Relaxed structures: GaSc2Al3N6

In GaSc2Al3N6, one N atom in 12 (site 1 of 6) was replaced by C or O. All runs used one cell of 24 atoms, in which the atoms and the lattice relaxed.

GaSc2Al3N6 (started in Amm2), relaxed in LAK (VASP):
{"group": "Pm", "cell": {"a": 4.335, "b": 4.326, "c": 6.624, "beta": 109.09}, "sites": [["Al", "1a", 0.6683, 0, 0.3361], ["Al", "1a", 0.9986, 0, 0.9981], ["Al", "1b", 0.8323, 0.5, 0.6653], ["Ga", "1b", 0.4998, 0.5, 0.9999], ["N", "1a", 0.1579, 0, 0.3157], ["N", "1a", 0.5114, 0, 0.0223], ["N", "1a", 0.8331, 0, 0.6668], ["N", "1b", 0.3377, 0.5, 0.6747], ["N", "1b", 0.673, 0.5, 0.3454], ["N", "1b", 0.989, 0.5, 0.9774], ["Sc", "1a", 0.3362, 0, 0.6741], ["Sc", "1b", 0.1628, 0.5, 0.3243]]}

C substituting for N (site 1 of 6) in GaSc2Al3N6 (Amm2), 1 in 12, relaxed in PBEsol (VASP):
24
Lattice="4.3182 -4.3176 0.0015 -4.3182 -4.3176 0.0015 0 2.161 -6.2401" pbc="T T T"
Al 0 -6.472 -6.226
Al 0 -2.155 -6.228
N -2.159 -2.197 -6.111
N 2.159 -2.113 -6.108
N 0 -6.476 -4.161
N -2.159 -4.29 -4.183
Sc -0.025 -4.317 -4.207
C 2.159 -4.327 -4.225
N 0 -2.158 -4.162
Sc 0.025 0.001 -4.209
Al -2.159 -2.152 -4.145
Al 2.159 -2.178 -4.146
N 2.159 -2.151 -2.16
Al -0.012 -6.471 -2.098
N -2.159 -2.164 -2.092
Al 0.012 -2.153 -2.099
Sc -2.159 -4.32 -2.005
N -0.003 -4.322 -1.986
Sc 2.159 -4.312 -2.015
N 0.003 -0.005 -1.987
N -0.033 -6.48 -0.136
N 0.033 -2.162 -0.137
Ga -2.159 -2.161 -0.005
Ga 2.159 -2.156 -0.014

O substituting for N (site 1 of 6) in GaSc2Al3N6 (Amm2), 1 in 12, relaxed in PBEsol (VASP):
24
Lattice="4.2657 -4.3187 -0.0016 -4.2657 -4.3187 -0.0016 0 2.157 -6.2715" pbc="T T T"
Al -0.006 -6.479 -6.241
Al -0.022 -2.16 -6.239
N 2.119 -2.171 -6.119
N -2.147 -2.111 -6.103
N 0.015 -6.477 -4.164
N -2.147 -4.339 -4.224
Sc 0 -4.325 -4.175
O 2.119 -4.152 -4.176
Al -2.147 -2.336 -4.169
N -0.043 -2.158 -4.163
Al 2.119 -2.097 -4.168
Sc -0.029 -0.006 -4.173
N 2.119 -2.157 -2.179
N -2.147 -2.147 -2.211
Al -0.013 -6.476 -2.095
Al -0.016 -2.158 -2.094
Sc -2.147 -4.335 -2.019
N -0.012 -4.311 -1.962
Sc 2.119 -4.307 -2.007
N -0.017 0.008 -1.961
N 0.008 -6.468 -0.105
Ga -2.147 -2.157 -0.087
N -0.036 -2.149 -0.103
Ga 2.119 -2.18 -0.003

O substituting for N (site 1 of 6) in GaSc2Al3N6 (Amm2), 1 in 12, relaxed in LAK (VASP):
24
Lattice="4.2982 -4.3666 -0.002 -4.2982 -4.3666 -0.002 0 2.1804 -6.292" pbc="T T T"
Al -0.002 -6.558 -6.26
Al -0.027 -2.191 -6.258
N 2.135 -2.179 -6.135
N -2.163 -2.125 -6.105
N 0.026 -6.552 -4.178
N -2.163 -4.396 -4.25
Sc 0.008 -4.38 -4.189
O 2.135 -4.131 -4.207
Al -2.163 -2.415 -4.187
N -0.055 -2.186 -4.176
Al 2.135 -2.124 -4.184
Sc -0.037 -0.013 -4.187
N -2.163 -2.174 -2.231
N 2.135 -2.178 -2.184
Al -0.007 -6.555 -2.1
Al -0.021 -2.188 -2.098
Sc -2.163 -4.386 -2.022
N -0.012 -4.354 -1.953
Sc 2.135 -4.357 -2.023
N -0.017 0.013 -1.951
N 0.015 -6.531 -0.115
Ga -2.163 -2.172 -0.08
N -0.043 -2.164 -0.113
Ga 2.135 -2.219 -0.008
